Relaxed structures: Pt2In3

In Pt2In3, one In atom in 18 (6-fold site) was replaced by Mg or Pb. All runs used one cell of 30 atoms, in which the atoms and the lattice relaxed.

Pt2In3 (P-3m1), relaxed in HISS:
{"group": "P-3m1", "cell": {"a": 4.547, "c": 5.53}, "sites": [["In", "1a", 0, 0, 0], ["In", "2d", "1/3", "2/3", 0.3519], ["Pt", "2d", "1/3", "2/3", 0.8422]]}

Mg substituting for In (6-fold site) in Pt2In3 (P-3m1), 1 in 18, relaxed in r2SCAN:
{"group": "P-31m", "cell": {"a": 7.895, "c": 11.119}, "sites": [["In", "1b", 0, 0, 0.5], ["In", "2c", "1/3", "2/3", 0], ["In", "2d", "1/3", "2/3", 0.5], ["In", "6k", 0, 0.3252, 0.173], ["In", "6k", 0, 0.337, 0.6758], ["Mg", "1a", 0, 0, 0], ["Pt", "6k", 0, 0.3321, 0.4179], ["Pt", "6k", 0, 0.3338, 0.9198]]}

Mg substituting for In (6-fold site) in Pt2In3 (P-3m1), 1 in 18, relaxed in PBEsol:
{"group": "P-31m", "cell": {"a": 7.861, "c": 11.053}, "sites": [["In", "1b", 0, 0, 0.5], ["In", "2c", "1/3", "2/3", 0], ["In", "2d", "1/3", "2/3", 0.5], ["In", "6k", 0, 0.3251, 0.1739], ["In", "6k", 0, 0.3372, 0.6766], ["Mg", "1a", 0, 0, 0], ["Pt", "6k", 0, 0.332, 0.4195], ["Pt", "6k", 0, 0.3338, 0.9213]]}

Mg substituting for In (6-fold site) in Pt2In3 (P-3m1), 1 in 18, relaxed in HSE06:
{"group": "P-31m", "cell": {"a": 7.9, "c": 11.085}, "sites": [["In", "1b", 0, 0, 0.5], ["In", "2c", "1/3", "2/3", 0], ["In", "2d", "1/3", "2/3", 0.5], ["In", "6k", 0, 0.325, 0.1743], ["In", "6k", 0, 0.3373, 0.6769], ["Mg", "1a", 0, 0, 0], ["Pt", "6k", 0, 0.3322, 0.4203], ["Pt", "6k", 0, 0.3332, 0.9219]]}

Pb substituting for In (6-fold site) in Pt2In3 (P-3m1), 1 in 18, relaxed in r2SCAN:
{"group": "P-31m", "cell": {"a": 7.937, "c": 11.183}, "sites": [["In", "1b", 0, 0, 0.5], ["In", "2c", "1/3", "2/3", 0], ["In", "2d", "1/3", "2/3", 0.5], ["In", "6k", 0, 0.3314, 0.6722], ["In", "6k", 0, 0.3341, 0.1761], ["Pb", "1a", 0, 0, 0], ["Pt", "6k", 0, 0.3348, 0.419], ["Pt", "6k", 0, 0.3403, 0.9146]]}

Pb substituting for In (6-fold site) in Pt2In3 (P-3m1), 1 in 18, relaxed in PBEsol:
{"group": "P-31m", "cell": {"a": 7.907, "c": 11.107}, "sites": [["In", "1b", 0, 0, 0.5], ["In", "2c", "1/3", "2/3", 0], ["In", "2d", "1/3", "2/3", 0.5], ["In", "6k", 0, 0.3317, 0.6734], ["In", "6k", 0, 0.3336, 0.1766], ["Pb", "1a", 0, 0, 0], ["Pt", "6k", 0, 0.3345, 0.4204], ["Pt", "6k", 0, 0.3405, 0.9168]]}

Pb substituting for In (6-fold site) in Pt2In3 (P-3m1), 1 in 18, relaxed in HSE06:
{"group": "P-31m", "cell": {"a": 7.936, "c": 11.138}, "sites": [["In", "1b", 0, 0, 0.5], ["In", "2c", "1/3", "2/3", 0], ["In", "2d", "1/3", "2/3", 0.5], ["In", "6k", 0, 0.3309, 0.6736], ["In", "6k", 0, 0.3357, 0.1771], ["Pb", "1a", 0, 0, 0], ["Pt", "6k", 0, 0.3345, 0.421], ["Pt", "6k", 0, 0.3382, 0.9178]]}

Pb substituting for In (6-fold site) in Pt2In3 (P-3m1), 1 in 18, relaxed in HISS:
{"group": "P-31m", "cell": {"a": 7.901, "c": 11.087}, "sites": [["In", "1b", 0, 0, 0.5], ["In", "2c", "1/3", "2/3", 0], ["In", "2d", "1/3", "2/3", 0.5], ["In", "6k", 0, 0.3306, 0.6739], ["In", "6k", 0, 0.3366, 0.1774], ["Pb", "1a", 0, 0, 0], ["Pt", "6k", 0, 0.3346, 0.4214], ["Pt", "6k", 0, 0.3371, 0.9184]]}
